Monoclinic PdPbS2Te from first principles

This crystal was derived from PdGeS2Se (C2/m) by replacing Se by Te, then replacing Ge by Pb.

Method
Structure relaxed by r2SCAN+rVV10 in the program VASP. Also run on that structure: the hybrid HSE06 (VASP). Relaxed separately: rev-vdW-DF2 (VASP).

Computing times, on virtual CPUs of a shared Intel Xeon server
Method | k-points | One run
r2SCAN+rVV10 (VASP) | 7×7×3 | 4.7 min on 8 CPUs
rev-vdW-DF2 (VASP) | 7×7×3 | 2.4 min on 8 CPUs
r2SCAN (VASP) | 7×7×3 | 8.1 min on 1 CPU
OFR2 (VASP) | 7×7×3 | 7.5 min on 2 CPUs
revM11 (VASP) | 4×4×2 | 18 min on 16 CPUs
HSE06 (VASP) | 4×4×2 | 10 min on 16 CPUs
One run is the wall time to compute the 10-atom cell from scratch, at fixed geometry with those k-points, plus any analysis of its bands, orbitals and charges, which differs between methods.

An atom moved by 2.4 Å as the cell relaxed, so its bonds may not be those that it was built with. The cell's proportions changed by 46% as it relaxed. A machine-learned potential finds that this structure, once disturbed, distorts and gains at least 46 meV per atom. Spin-orbit coupling is left out of the properties listed below, though the crystal holds Pb and Te. The formation energy's elemental references include the S8 molecule.

Structure
data_PdPbS2Te
_symmetry_space_group_name_H-M 'C2/m'
_symmetry_Int_Tables_number 12
_cell_length_a 17.986
_cell_length_b 3.806
_cell_length_c 8.476
_cell_angle_alpha 90
_cell_angle_beta 102.11
_cell_angle_gamma 90
loop_
_atom_site_label
_atom_site_fract_x
_atom_site_fract_y
_atom_site_fract_z
S1 0.073 0 0.1368
S2 0.4092 0 0.5196
Pb1 0.4739 0 0.2017
Te1 0.2542 0 0.6824
Pd1 0.1595 0 0.3981

Properties
Method | Band gap (eV) | Formation energy (eV/atom) | Volume per atom (Å³) | Harmonic-mean electron mass (m_e)
r2SCAN+rVV10 | 0.43 | −0.349 | 28.37 | 0.623
HSE06 | 0.79 | n/a | n/a | n/a
rev-vdW-DF2 | 0.28 | −0.310 | 28.06 | n/a

In r2SCAN+rVV10 the gap is indirect; the valence edge is mainly S p; the conduction edge is mainly Pd d and Te p. revM11 typically makes a semiconductor's gap 4.3 eV too wide. The hybrid revM11 in the program VASP disagrees on the band gap, giving 4.66 eV.